Relaxed structures: Hf2Ti2GeSi7

One point defect at a time was put into Hf2Ti2GeSi7: Si vacancy (next to 3 Hf, 5 Si and 2 Ti); Si vacancy (next to 1 Ge, 3 Hf, 4 Si and 2 Ti). The perfect cell has 24 atoms. Its lattice was held, and the atoms relaxed.

Hf2Ti2GeSi7 (C2), relaxed in r2SCAN:
{"group": "C2", "cell": {"a": 8.739, "b": 8.487, "c": 4.937, "beta": 90.07}, "sites": [["Ge", "2a", 0, 0.8387, 0], ["Hf", "2a", 0, 0.4986, 0], ["Hf", "2b", 0, 0.0017, 0.5], ["Si", "2a", 0, 0.1633, 0], ["Si", "2b", 0, 0.3396, 0.5], ["Si", "2b", 0, 0.6562, 0.5], ["Si", "4c", 0.2467, 0.4074, 0.2586], ["Si", "4c", 0.2499, 0.0944, 0.2481], ["Ti", "4c", 0.2482, 0.249, 0.7489]]}

Hf2Ti2GeSi7 (C2), relaxed in PBEsol:
{"group": "C2", "cell": {"a": 8.715, "b": 8.416, "c": 4.913, "beta": 90.04}, "sites": [["Ge", "2a", 0, 0.8377, 0], ["Hf", "2a", 0, 0.4986, 0], ["Hf", "2b", 0, 0.0015, 0.5], ["Si", "2a", 0, 0.1642, 0], ["Si", "2b", 0, 0.3381, 0.5], ["Si", "2b", 0, 0.6579, 0.5], ["Si", "4c", 0.2469, 0.4094, 0.2581], ["Si", "4c", 0.2499, 0.0925, 0.2479], ["Ti", "4c", 0.2483, 0.2492, 0.7489]]}

A neutral Si vacancy (next to 3 Hf, 5 Si and 2 Ti) in Hf2Ti2GeSi7 (C2), 24-atom cell, relaxed in r2SCAN:
23
Lattice="4.3661 4.2433 -4.9345 4.3661 -4.2433 -4.9345 -4.3725 -4.2433 -4.9402" pbc="T T T"
Si 2.179 -3.441 -11.168
Ti 2.184 -6.333 -11.124
Ti 6.529 -2.121 -11.113
Ge 0.008 -7.131 -9.869
Hf 0.015 -4.218 -9.868
Ge 4.348 -2.888 -9.877
Si 2.202 -5.111 -8.63
Ti 2.173 -2.09 -8.623
Si 6.516 -0.739 -8.632
Si 2.178 0.802 -8.579
Si -0.005 -5.575 -7.406
Si -0.005 -2.891 -7.406
Si 4.365 -1.292 -7.403
Hf -0.005 -0.057 -7.406
Si -2.212 -5.111 -6.182
Si 2.151 -3.442 -6.217
Si 2.213 -0.739 -6.174
Si 4.36 2.823 -4.981
Hf -0.024 -4.218 -4.944
Si 0.003 -1.42 -4.891
Ti 2.2 -2.121 -3.694
Si 2.212 0.801 -3.655
Hf -0.002 -0.028 -2.469

A neutral Si vacancy (next to 3 Hf, 5 Si and 2 Ti) in Hf2Ti2GeSi7 (C2), 24-atom cell, relaxed in PBEsol:
23
Lattice="4.3558 4.2082 -4.9113 4.3558 -4.2082 -4.9113 -4.3594 -4.2082 -4.9145" pbc="T T T"
Ti 2.182 -6.285 -11.069
Si 2.162 -3.417 -11.124
Ti 6.52 -2.101 -11.058
Ge 0.012 -7.062 -9.821
Hf 0.008 -4.177 -9.834
Ge 4.338 -2.854 -9.829
Si 2.184 -5.029 -8.603
Ti 2.169 -2.077 -8.581
Si 6.513 -0.733 -8.593
Si 2.188 0.791 -8.526
Si -0.003 -5.542 -7.369
Si -0.003 -2.853 -7.369
Si 4.355 -1.317 -7.368
Hf -0.003 -0.043 -7.369
Si 2.154 -3.433 -6.185
Si -2.189 -5.029 -6.136
Si 2.196 -0.733 -6.142
Hf -0.014 -4.177 -4.904
Si 0.003 -1.409 -4.884
Si 4.351 2.799 -4.94
Ti 2.19 -2.101 -3.678
Si 2.2 0.776 -3.639
Hf -0.001 -0.067 -2.456

A neutral Si vacancy (next to 1 Ge, 3 Hf, 4 Si and 2 Ti) in Hf2Ti2GeSi7 (C2), 24-atom cell, relaxed in r2SCAN:
23
Lattice="4.3661 4.2433 -4.9345 4.3661 -4.2433 -4.9345 -4.3725 -4.2433 -4.9402" pbc="T T T"
Si 2.17 -3.506 -11.155
Ti 2.163 -6.338 -11.105
Ge 4.363 -2.953 -9.872
Si 6.556 -0.822 -8.655
Si 2.108 -5.061 -8.609
Ti 2.173 -2.141 -8.648
Si 2.229 0.863 -8.626
Si 4.376 1.401 -7.456
Si -0.011 -5.56 -7.396
Si -0.017 -2.842 -7.354
Si 4.371 -1.316 -7.413
Hf 0.019 -0.032 -7.413
Si -2.196 -5.065 -6.154
Si 2.131 -3.38 -6.183
Si 2.252 -0.817 -6.2
Ti 2.187 2.102 -6.161
Hf -0.003 -4.223 -4.937
Ge 4.366 -2.867 -4.935
Hf 4.366 0.046 -4.935
Si 4.366 2.862 -4.935
Ti 2.197 -2.095 -3.705
Si 2.19 0.737 -3.655
Hf -0.025 -0.032 -2.461

A neutral Si vacancy (next to 1 Ge, 3 Hf, 4 Si and 2 Ti) in Hf2Ti2GeSi7 (C2), 24-atom cell, relaxed in PBEsol:
23
Lattice="4.3558 4.2082 -4.9113 4.3558 -4.2082 -4.9113 -4.3594 -4.2082 -4.9145" pbc="T T T"
Ti 2.166 -6.291 -11.051
Si 2.16 -3.481 -11.093
Ge 4.354 -2.889 -9.824
Si 2.124 -5.013 -8.587
Ti 2.169 -2.12 -8.605
Si 6.535 -0.793 -8.615
Si 2.209 0.813 -8.569
Si -0.005 -5.529 -7.361
Si 4.358 -1.321 -7.376
Hf 0.012 -0.034 -7.361
Si 4.362 1.395 -7.402
Si -0.01 -2.813 -7.335
Si 2.143 -3.395 -6.168
Si 2.228 -0.805 -6.15
Si -2.183 -5.001 -6.122
Ti 2.183 2.088 -6.132
Hf -0.002 -4.148 -4.913
Ge 4.356 -2.835 -4.911
Hf 4.356 0.037 -4.911
Si 4.356 2.829 -4.911
Ti 2.187 -2.083 -3.686
Si 2.192 0.727 -3.644
Hf -0.016 -0.034 -2.465
